Relaxed structures: GaBO3

One point defect at a time was put into GaBO3: B vacancy; Ga vacancy; H interstitial. The perfect cell has 40 atoms. Its lattice was held, and the atoms relaxed.

A neutral B vacancy in GaBO3 (R-3c), 40-atom cell, spin-polarized, relaxed in r2SCAN:
{"group": "R32", "cell": {"a": 9.147, "c": 14.206}, "sites": [["B", "3a", 0, 0, 0], ["B", "9d", 0, 0.5019, 0], ["B", "9e", 0, 0.5012, 0.5], ["Ga", "6c", 0, 0, 0.2505], ["Ga", "18f", 0.0038, 0.4999, 0.2514], ["O", "9d", 0, 0.1508, 0], ["O", "9d", 0, 0.652, 0], ["O", "9e", 0, 0.3502, 0.5], ["O", "9e", 0, 0.8453, 0.5], ["O", "18f", 0.015, 0.8321, 0.8333], ["O", "18f", 0.0181, 0.1834, 0.3328]]}

A neutral Ga vacancy in GaBO3 (R-3c), 40-atom cell, spin-polarized, relaxed in r2SCAN:
{"group": "R-3", "cell": {"a": 9.147, "c": 14.206}, "sites": [["B", "6c", 0, 0, 0.2504], ["B", "18f", 0.0009, 0.5011, 0.2504], ["Ga", "3a", 0, 0, 0], ["Ga", "9d", 0, 0.5, 0.5], ["Ga", "9e", 0, 0.5, 0], ["O", "18f", 0.0015, 0.8504, 0.7505], ["O", "18f", 0.0021, 0.651, 0.2468], ["O", "18f", 0.0157, 0.19, 0.5913], ["O", "18f", 0.0161, 0.8346, 0.0839]]}

A neutral H interstitial in GaBO3 (R-3c), 40-atom cell, relaxed in r2SCAN:
41
Lattice="0 -5.2812 -4.7354 -4.5736 2.6406 -4.7354 4.5736 2.6406 -4.7354" pbc="T T T"
Ga -0.017 -0.039 -14.129
Ga -2.186 -1.302 -11.87
Ga 2.228 -1.315 -11.811
O 0.678 -1.162 -10.636
O -1.379 0.019 -10.641
B -0.004 0.031 -10.63
O 0.681 1.218 -10.639
Ga 0.012 -2.613 -9.46
Ga -2.257 1.34 -9.458
Ga 2.263 1.346 -9.454
O -2.965 -2.512 -8.279
O 1.611 -2.501 -8.265
B -2.277 -1.316 -8.28
B 2.29 -1.303 -8.269
O 3.668 -1.312 -8.276
O -2.984 -0.141 -8.336
O 1.601 -0.117 -8.271
O -0.678 1.448 -8.274
B 0.02 2.621 -8.28
O 1.387 2.644 -8.28
O -0.661 3.814 -8.273
O -0.904 -1.318 -8.248
Ga -4.569 0.01 -7.094
Ga 0.001 0.037 -7.092
H 0.077 -4.048 -6.857
O 0.615 -3.767 -6.033
O -1.397 -2.581 -5.893
B -0.052 -2.497 -5.87
O 0.69 -1.382 -5.873
O -1.601 0.17 -5.889
O 2.98 0.153 -5.904
B 2.291 1.341 -5.91
O -3.668 1.362 -5.928
B -2.292 1.355 -5.909
O 0.915 1.351 -5.909
O -1.605 2.549 -5.896
O 2.981 2.535 -5.903
O -0.681 -1.21 -3.575
B 0.024 -0.05 -3.585
O 1.393 -0.008 -3.555
O -0.64 1.17 -3.441
